K2Ta2P3Cl3 (Amm2)

This crystal was modelled from Ag2Ta2P3Cl3 (Amm2; itself made from AgTaS3 by substitution) by replacing Ag by K.

Structure relaxed by PBE in the program VASP. Relaxed separately: the machine-learned potential MACE-MPA-0.

Computing times, on virtual CPUs of a shared server
Method | k-points | One run
PBE (VASP) | 10×10×4 | 2.9 min on 6 CPUs
MACE-MPA-0 | n/a | under 1 s on 1 CPU
One run is the wall time to compute the 10-atom cell from scratch, at fixed geometry with those k-points, plus any analysis of its bands, orbitals and charges, which differs between methods.

A machine-learned potential finds that this structure, once disturbed, distorts and gains at least 110 meV per atom. The density of states is a broadened average over interpolated bands, and can be 20% or more from the value at the Fermi level itself. The formation energy's elemental references include orthorhombic P.

Property | PBE | MACE-MPA-0
Formation energy (eV/atom) | −0.518 | −0.620
Volume per atom (Å³) | 23.28 | 23.13
Density of states at E_F (states/eV per atom) | 0.33 | n/a

It has no band gap in PBE, and the states at the Fermi level are mainly P p and Ta d.

At 0 K, MACE-MPA-0 finds it unstable, with imaginary vibration at the zone centre (down to 29i cm⁻¹).

The crystal is orthorhombic (Amm2). Its primitive cell in extended XYZ format, in Å:
10
Lattice="0 3.3251 0 0 -1.6625 -7.9713 -8.7848 0 0" pbc="T T T"
P -6.108 0 -5.125
P -2.676 0 -5.125
P -4.392 0 -2.326
Cl -7.376 1.663 -2.624
Cl -1.409 1.663 -2.624
Cl 0 1.663 -5.968
K -2.396 1.663 -7.889
K -6.389 1.663 -7.889
Ta -4.392 1.663 -4.164
Ta 0 0 -4.095